Relaxed structures: Pd4Bi3

Films of Pd4Bi3 with (101) faces were cut to different thicknesses. Each has the bulk's composition, and bare surfaces. Indices refer to the conventional cell of the ordered crystal (I4/mmm). On the cubic axes of the simpler crystal in which Pd and Bi aren't told apart, (101) is of the type {710}. The in-plane lattice was held at the bulk's, and all atoms relaxed.

The (101) surface of Pd4Bi3 (I4/mmm), 3.5 Å film, relaxed in PBEsol:
7
Lattice="11.3271 -0.0007 0 -0.5465 3.4768 0 0 0 15.9323" pbc="T T F"
Bi 6.541 2.81 6.82
Pd 3.846 2.386 7.3
Pd 1.199 1.97 7.834
Bi 10.234 3.39 7.966
Pd 8.489 1.334 8.098
Pd 5.842 0.918 8.632
Bi 3.147 0.495 9.113

The (101) surface of Pd4Bi3 (I4/mmm), 3.5 Å film, relaxed in r2SCAN:
7
Lattice="11.4044 -0.0081 0 -0.5525 3.5149 0 0 0 15.9323" pbc="T T F"
Bi 6.591 2.837 6.835
Pd 3.866 2.409 7.297
Pd 1.197 1.989 7.828
Bi 10.302 3.42 7.966
Pd 8.555 1.345 8.105
Pd 5.886 0.925 8.635
Bi 3.161 0.497 9.097

The (101) surface of Pd4Bi3 (I4/mmm), 7.0 Å film, relaxed in PBEsol:
14
Lattice="11.3271 -0.0007 0 -0.5465 3.4768 0 0 0 19.4076" pbc="T T F"
Pd 4.221 2.445 7.014
Pd 1.112 1.956 7.102
Bi 6.94 2.872 7.43
Bi 10.222 3.388 8.078
Bi 2.964 0.466 8.41
Pd 5.664 0.89 8.937
Pd 8.493 1.335 9.387
Pd 0.649 1.883 10.021
Pd 3.478 2.328 10.471
Bi 6.178 2.752 10.998
Bi 9.7 3.306 11.33
Bi 2.202 0.346 11.978
Pd 8.03 1.262 12.306
Pd 4.921 0.774 12.394

The (101) surface of Pd4Bi3 (I4/mmm), 7.0 Å film, relaxed in r2SCAN:
14
Lattice="11.4044 -0.0081 0 -0.5525 3.5149 0 0 0 19.4076" pbc="T T F"
Pd 4.362 2.487 6.921
Pd 1.181 1.987 7.154
Bi 7.055 2.91 7.421
Bi 10.347 3.428 8.081
Bi 3.123 0.491 8.317
Pd 5.778 0.908 8.937
Pd 8.602 1.352 9.352
Pd 0.6 1.895 10.055
Pd 3.424 2.339 10.47
Bi 6.078 2.756 11.091
Bi 9.706 3.327 11.327
Bi 2.147 0.338 11.986
Pd 8.021 1.261 12.254
Pd 4.84 0.761 12.486

The (101) surface of Pd4Bi3 (I4/mmm), 10.4 Å film, relaxed in PBEsol:
21
Lattice="11.3271 -0.0007 0 -0.5465 3.4768 0 0 0 22.8828" pbc="T T F"
Pd 1.17 1.965 6.984
Pd 4.068 2.421 7.186
Bi 6.779 2.847 7.453
Bi 10.176 3.381 7.827
Bi 2.803 0.441 8.567
Pd 5.617 0.883 9.048
Pd 8.543 1.343 9.174
Pd 0.328 1.833 9.752
Pd 3.596 2.347 10.512
Bi 6.47 2.798 10.942
Bi 9.688 3.304 11.441
Bi 2.125 0.334 11.941
Pd 4.999 0.786 12.371
Pd 8.268 1.3 13.131
Pd 0.052 1.79 13.708
Pd 2.978 2.249 13.835
Bi 5.793 2.692 14.316
Bi 9.199 3.227 15.056
Bi 1.817 0.286 15.43
Pd 4.527 0.712 15.697
Pd 7.425 1.167 15.899
